Relaxed structures: ScHfAg

Films of ScHfAg with (001) faces were cut to different thicknesses. Each has the bulk's composition, and bare surfaces. Indices refer to the conventional cell of the ordered crystal (Pnma). On the tetragonal axes of the simpler crystal in which Sc and Hf aren't told apart, (001) is of the type {001}. The in-plane lattice was held at the bulk's, and all atoms relaxed.

ScHfAg (Pnma), relaxed in PBEsol:
{"group": "Pnma", "cell": {"a": 6.317, "b": 3.163, "c": 12.093}, "sites": [["Ag", "4c", 0.1258, 0.25, 0.2492], ["Hf", "4c", 0.1215, 0.25, 0.584], ["Sc", "4c", 0.1282, 0.25, 0.9086]]}

ScHfAg (Pnma), relaxed in r2SCAN+SOC:
{"group": "Pnma", "cell": {"a": 6.396, "b": 3.196, "c": 12.209}, "sites": [["Ag", "4c", 0.126, 0.25, 0.2494], ["Hf", "4c", 0.121, 0.25, 0.5841], ["Sc", "4c", 0.1288, 0.25, 0.9084]]}

The (001) surface of ScHfAg (Pnma), 6.0 Å film, relaxed in r2SCAN:
6
Lattice="6.3911 0 0 0 3.1915 0 0 0 16.9965" pbc="T T F"
Hf 2.398 2.394 6.629
Sc 5.593 2.394 6.593
Ag 0.8 0.798 8.498
Ag 3.996 0.798 8.498
Sc 2.398 2.394 10.404
Hf 5.593 2.394 10.367

The (001) surface of ScHfAg (Pnma), 6.0 Å film, relaxed in PBEsol:
6
Lattice="6.3168 0 0 0 3.1629 0 0 0 16.9965" pbc="T T F"
Hf 2.37 2.372 6.649
Sc 5.528 2.372 6.593
Ag 0.791 0.791 8.498
Ag 3.949 0.791 8.498
Hf 5.529 2.372 10.348
Sc 2.37 2.372 10.403

The (001) surface of ScHfAg (Pnma), 6.0 Å film, relaxed in r2SCAN+SOC:
6
Lattice="6.396 0 0 0 3.1957 0 0 0 16.9965" pbc="T T F"
Hf 2.4 2.397 6.637
Sc 5.598 2.397 6.599
Ag 0.801 0.799 8.498
Ag 3.999 0.799 8.498
Sc 2.4 2.397 10.398
Hf 5.598 2.397 10.359

The (001) surface of ScHfAg (Pnma), 12.0 Å film, relaxed in r2SCAN:
12
Lattice="6.3911 0 0 0 3.1915 0 0 0 23.0185" pbc="T T F"
Sc 5.64 2.394 6.502
Hf 2.433 2.394 6.646
Ag 4.088 0.798 8.439
Ag 0.758 0.798 8.458
Sc 2.388 2.394 10.353
Hf 5.614 2.394 10.478
Hf 0.777 0.798 12.54
Sc 4.003 0.798 12.666
Ag 2.303 2.394 14.58
Ag 5.633 2.394 14.56
Hf 3.958 0.798 16.372
Sc 0.751 0.798 16.516

The (001) surface of ScHfAg (Pnma), 12.0 Å film, relaxed in PBEsol:
12
Lattice="6.3168 0 0 0 3.1629 0 0 0 23.0185" pbc="T T F"
Sc 5.564 2.372 6.527
Hf 2.394 2.372 6.698
Ag 0.735 0.791 8.489
Ag 4.04 0.791 8.473
Sc 2.362 2.372 10.368
Hf 5.543 2.372 10.492
Hf 0.774 0.791 12.526
Sc 3.955 0.791 12.651
Ag 2.276 2.372 14.545
Ag 5.581 2.372 14.53
Hf 3.923 0.791 16.32
Sc 0.753 0.791 16.491

The (001) surface of ScHfAg (Pnma), 12.0 Å film, relaxed in r2SCAN+SOC:
12
Lattice="6.396 0 0 0 3.1957 0 0 0 23.0185" pbc="T T F"
Sc 5.641 2.397 6.509
Hf 2.43 2.397 6.674
Ag 4.098 0.799 8.443
Ag 0.746 0.799 8.466
Sc 2.389 2.397 10.35
Hf 5.615 2.397 10.483
Hf 0.781 0.799 12.536
Sc 4.007 0.799 12.668
Ag 2.298 2.397 14.575
Ag 5.65 2.397 14.553
Hf 3.966 0.799 16.344
Sc 0.755 0.799 16.51

The (001) surface of ScHfAg (Pnma), 18.1 Å film, relaxed in r2SCAN:
18
Lattice="6.3911 0 0 0 3.1915 0 0 0 29.0405" pbc="T T F"
Sc 5.622 2.394 6.438
Hf 2.423 2.394 6.623
Ag 0.724 0.798 8.403
Ag 4.09 0.798 8.399
Sc 2.365 2.394 10.29
Hf 5.606 2.394 10.45
Hf 0.772 0.798 12.498
Sc 3.988 0.798 12.584
Ag 2.375 2.394 14.534
Ag 5.57 2.394 14.506
Sc 0.793 0.798 16.457
Hf 3.967 0.798 16.542
Hf 2.411 2.394 18.591
Sc 5.56 2.394 18.75
Ag 0.895 0.798 20.642
Ag 3.919 0.798 20.637
Hf 5.618 2.394 22.417
Sc 2.427 2.394 22.602

The (001) surface of ScHfAg (Pnma), 18.1 Å film, relaxed in PBEsol:
18
Lattice="6.3168 0 0 0 3.1629 0 0 0 29.0405" pbc="T T F"
Sc 5.548 2.372 6.508
Hf 2.389 2.372 6.708
Ag 0.71 0.791 8.474
Ag 4.041 0.791 8.477
Sc 2.342 2.372 10.35
Hf 5.541 2.372 10.502
Hf 0.773 0.791 12.527
Sc 3.942 0.791 12.605
Ag 2.353 2.372 14.534
Ag 5.512 2.372 14.507
Sc 0.784 0.791 16.436
Hf 3.931 0.791 16.513
Hf 2.383 2.372 18.538
Sc 5.501 2.372 18.69
Ag 0.883 0.791 20.563
Ag 3.868 0.791 20.567
Hf 5.547 2.372 22.332
Sc 2.39 2.372 22.532

The (001) surface of ScHfAg (Pnma), 18.1 Å film, relaxed in r2SCAN+SOC:
18
Lattice="6.396 0 0 0 3.1957 0 0 0 29.0405" pbc="T T F"
Sc 5.624 2.397 6.46
Hf 2.422 2.397 6.658
Ag 0.717 0.799 8.421
Ag 4.098 0.799 8.417
Sc 2.366 2.397 10.303
Hf 5.611 2.397 10.463
Hf 0.775 0.799 12.51
Sc 3.993 0.799 12.591
Ag 2.379 2.397 14.537
Ag 5.577 2.397 14.504
Sc 0.795 0.799 16.449
Hf 3.973 0.799 16.531
Hf 2.413 2.397 18.577
Sc 5.564 2.397 18.738
Ag 0.9 0.799 20.624
Ag 3.915 0.799 20.619
Hf 5.62 2.397 22.383
Sc 2.426 2.397 22.58
